Relaxed structures: V5Mo3

A uniaxial stress strained V5Mo3 along [001]. Positive strain is tensile. The atoms and the rest of the lattice relaxed, so that the only stress is the imposed one.

V5Mo3 (P4/mmm), relaxed in PBEsol (GPAW):
{"group": "P4/mmm", "cell": {"a": 3.027, "c": 12.046}, "sites": [["Mo", "1b", 0, 0, 0.5], ["Mo", "2h", 0.5, 0.5, 0.1271], ["V", "1a", 0, 0, 0], ["V", "2g", 0, 0, 0.2505], ["V", "2h", 0.5, 0.5, 0.3755]]}

V5Mo3 (P4/mmm), -1.2% uniaxial strain along [001], relaxed in r2SCAN (VASP):
{"group": "P4/mmm", "cell": {"a": 3.06, "c": 11.972}, "sites": [["Mo", "1b", 0, 0, 0.5], ["Mo", "2h", 0.5, 0.5, 0.1274], ["V", "1a", 0, 0, 0], ["V", "2g", 0, 0, 0.2503], ["V", "2h", 0.5, 0.5, 0.3759]]}

V5Mo3 (P4/mmm), -1.2% uniaxial strain along [001], relaxed in PBEsol (GPAW):
{"group": "P4/mmm", "cell": {"a": 3.038, "c": 11.901}, "sites": [["Mo", "1b", 0, 0, 0.5], ["Mo", "2h", 0.5, 0.5, 0.1272], ["V", "1a", 0, 0, 0], ["V", "2g", 0, 0, 0.2505], ["V", "2h", 0.5, 0.5, 0.3756]]}

V5Mo3 (P4/mmm), +1.2% uniaxial strain along [001], relaxed in r2SCAN (VASP):
{"group": "P4/mmm", "cell": {"a": 3.037, "c": 12.263}, "sites": [["Mo", "1b", 0, 0, 0.5], ["Mo", "2h", 0.5, 0.5, 0.127], ["V", "1a", 0, 0, 0], ["V", "2g", 0, 0, 0.2504], ["V", "2h", 0.5, 0.5, 0.3756]]}

V5Mo3 (P4/mmm), +1.2% uniaxial strain along [001], relaxed in PBEsol (GPAW):
{"group": "P4/mmm", "cell": {"a": 3.015, "c": 12.19}, "sites": [["Mo", "1b", 0, 0, 0.5], ["Mo", "2h", 0.5, 0.5, 0.1269], ["V", "1a", 0, 0, 0], ["V", "2g", 0, 0, 0.2506], ["V", "2h", 0.5, 0.5, 0.3753]]}

V5Mo3 (P4/mmm), +2.4% uniaxial strain along [001], relaxed in r2SCAN (VASP):
{"group": "P4/mmm", "cell": {"a": 3.026, "c": 12.409}, "sites": [["Mo", "1b", 0, 0, 0.5], ["Mo", "2h", 0.5, 0.5, 0.1267], ["V", "1a", 0, 0, 0], ["V", "2g", 0, 0, 0.2505], ["V", "2h", 0.5, 0.5, 0.3754]]}

V5Mo3 (P4/mmm), +2.4% uniaxial strain along [001], relaxed in PBEsol (GPAW):
{"group": "P4/mmm", "cell": {"a": 3.004, "c": 12.335}, "sites": [["Mo", "1b", 0, 0, 0.5], ["Mo", "2h", 0.5, 0.5, 0.1267], ["V", "1a", 0, 0, 0], ["V", "2g", 0, 0, 0.2508], ["V", "2h", 0.5, 0.5, 0.3751]]}

V5Mo3 (P4/mmm), +2.4% uniaxial strain along [001], other dimensions held, relaxed in r2SCAN (VASP):
{"group": "P4/mmm", "cell": {"a": 3.049, "c": 12.409}, "sites": [["Mo", "1b", 0, 0, 0.5], ["Mo", "2h", 0.5, 0.5, 0.1268], ["V", "1a", 0, 0, 0], ["V", "2g", 0, 0, 0.2501], ["V", "2h", 0.5, 0.5, 0.3757]]}

V5Mo3 (P4/mmm), +2.4% uniaxial strain along [001], other dimensions held, relaxed in PBEsol (GPAW):
{"group": "P4/mmm", "cell": {"a": 3.027, "c": 12.335}, "sites": [["Mo", "1b", 0, 0, 0.5], ["Mo", "2h", 0.5, 0.5, 0.1268], ["V", "1a", 0, 0, 0], ["V", "2g", 0, 0, 0.2504], ["V", "2h", 0.5, 0.5, 0.3754]]}
